Monoclinic MgCdCuO3 from first principles

MgCdCuO3 was derived from MgCdZnO3 (Cm; itself made from ZnO by substitution) by replacing Zn by Cu.

Method
The geometry is from PBEsol (VASP, 520 eV cutoff) under symmetry constraints. Values from the machine-learned potential MACE-MPA-0 follow a separate relaxation.

Computing times, on virtual CPUs of a shared server
Method | k-points | One run
PBEsol (VASP) | 9×6×4 | 4.2 min on 16 CPUs
MACE-MPA-0 | n/a | under 1 s on 1 CPU
One run is the wall time to compute the 12-atom cell from scratch, at fixed geometry with those k-points, plus any analysis of its bands, orbitals and charges, which differs between methods.

The density of states is a broadened average over interpolated bands, and can be 20% or more from the value at the Fermi level itself. PBEsol often misses the gap of magnetic compounds like this one. The spins were started parallel, and another order may lie lower.

Structure
The crystal is monoclinic (Cm). Its primitive cell in extended XYZ format, in Å:
12
Lattice="0 -3.3745 0 0.153 0 5.4026 -8.5063 1.6873 -0.2455" pbc="T T T"
O -1.024 -1.687 0.474
O -1.998 0 3.48
O -3.949 0 0.661
O -4.292 -1.687 3.316
O -6.66 -1.687 0.243
O -7.407 0 3.182
Mg -2.01 0 0.018
Mg -7.413 0 5.135
Cu -3.694 0 2.582
Cu -4.509 -1.687 5.265
Cd -0.909 -1.687 2.669
Cd -6.299 -1.687 2.396

Properties
Property | PBEsol | MACE-MPA-0
Formation energy (eV/atom) | −1.340 | −1.438
Spin moment per atom (μB) | 0.11 | n/a
Volume per atom (Å³) | 12.91 | 13.50
Bulk modulus (GPa) | n/a | 103
Density of states within 0.4 eV of E_F (states/eV per atom) | 0.42 | n/a

It has no band gap in PBEsol, and the states at the Fermi level are mainly Cu d and O p.

Stability
At 0 K, MACE-MPA-0 finds no imaginary vibration in a supercell of 48 atoms.